Relaxed structures: WTiO4

A uniaxial stress strained WTiO4 along [010]. Positive strain is tensile. Indices refer to the conventional cell of the ordered crystal (Cmmm). On the tetragonal axes of the simpler crystal in which Ti and W aren't told apart, [010] is of the type <110>. The atoms and the rest of the lattice relaxed, so that the only stress is the imposed one.

WTiO4 (Cmmm), +1% uniaxial strain along [010], relaxed in PBE (VASP):
{"group": "Cmmm", "cell": {"a": 6.689, "b": 6.994, "c": 2.863}, "sites": [["O", "4h", 0.205, 0.5, 0.5], ["O", "4i", 0, 0.2077, 0], ["Ti", "2b", 0, 0.5, 0], ["W", "2d", 0, 0, 0.5]]}

WTiO4 (Cmmm), +2% uniaxial strain along [010], relaxed in PBE (VASP):
{"group": "Cmmm", "cell": {"a": 6.692, "b": 7.064, "c": 2.853}, "sites": [["O", "4h", 0.2051, 0.5, 0.5], ["O", "4i", 0, 0.2073, 0], ["Ti", "2b", 0, 0.5, 0], ["W", "2d", 0, 0, 0.5]]}

WTiO4 (Cmmm), +3% uniaxial strain along [010], relaxed in PBE (VASP):
{"group": "Cmmm", "cell": {"a": 6.696, "b": 7.133, "c": 2.844}, "sites": [["O", "4h", 0.2051, 0.5, 0.5], ["O", "4i", 0, 0.2065, 0], ["Ti", "2b", 0, 0.5, 0], ["W", "2d", 0, 0, 0.5]]}

WTiO4 (Cmmm), +3% uniaxial strain along [010], other dimensions held, relaxed in PBE (VASP):
{"group": "Cmmm", "cell": {"a": 6.685, "b": 7.133, "c": 2.875}, "sites": [["O", "4h", 0.2042, 0.5, 0.5], ["O", "4i", 0, 0.2052, 0], ["Ti", "2b", 0, 0.5, 0], ["W", "2d", 0, 0, 0.5]]}
